Computed properties of InCrBF6 (P1)

The starting structure is a calculated one from the Alexandria database (agm005096911).

Our DFT code relaxed the cell in r2SCAN, with our DFT code's soft PAW datasets, plane waves to 500 eV, Gaussian smearing of 0.02 eV. A copy was also relaxed with PBEsol (our DFT code).

Computing times, on virtual CPUs of a shared AMD EPYC server
Method | k-points | One run
r2SCAN (our DFT code) | 6×5×5 | 2.5 min on 2 CPUs
r2SCAN (VASP) | 6×5×5 | not given
PBEsol (our DFT code) | 6×5×5 | 2.7 min on 1 CPU
OFR2 (VASP) | 6×5×5 | not given
r2SCAN+rVV10 (our DFT code) | 6×5×5 | 2 min on 1 CPU
HSE06 (VASP) | 3×3×3 | not given
DD-RSH-CAM (VASP) | 3×3×3 | not given
PBEsol+DMFT (w2dynamics) | 8×6×6 | not given
One run is the wall time to compute the 9-atom cell from scratch, at fixed geometry with those k-points, plus any analysis of its bands, orbitals and charges, which differs between methods. One run of DD-RSH-CAM (VASP) leaves out the run for its permittivity. DMFT's k-points and times are for primitive cells, which can have fewer atoms, and one run covers its bands and all the iterations of its loop.

r2SCAN often misses the gap of magnetic compounds like this one. Bulk InCrBF6 was computed with parallel spins. At its relaxed geometry under PBEsol, the lower of two antiparallel starts ends within 15 meV per magnetic atom, so the true order is left open.

data_InCrBF6
_symmetry_space_group_name_H-M 'P1'
_symmetry_Int_Tables_number 1
_cell_length_a 4.808
_cell_length_b 5.526
_cell_length_c 5.888
_cell_angle_alpha 95.71
_cell_angle_beta 99.71
_cell_angle_gamma 105.12
loop_
_atom_site_label
_atom_site_fract_x
_atom_site_fract_y
_atom_site_fract_z
B1 0.6774 0.3397 0.4624
F1 0.0166 0.8451 0.3284
F2 0.4582 0.4587 0.4386
F3 0.5232 0.7752 0.8783
F4 0.5861 0.1158 0.5673
F5 0.7486 0.2753 0.2531
F6 0.9337 0.4931 0.6252
Cr1 0.2662 0.8048 0.602
In1 0.0017 0.012 0.9977

Cr has 5 F at 1.91 to 2.51 Å; In has 3 F at 2.23 to 2.64 Å; B has 4 F at 1.37 to 1.44 Å.

Property | Method and value
Formation energy (eV/atom) | r2SCAN gives −2.633, PBEsol gives −2.319
Bulk modulus (GPa) | PBEsol gives 13
Shear modulus (GPa) | PBEsol gives 6

The machine-learned potential MACE-MPA-0 has no result, as it relaxes the crystal to another structure.

At 0 K, PBEsol finds no imaginary vibration at the zone centre.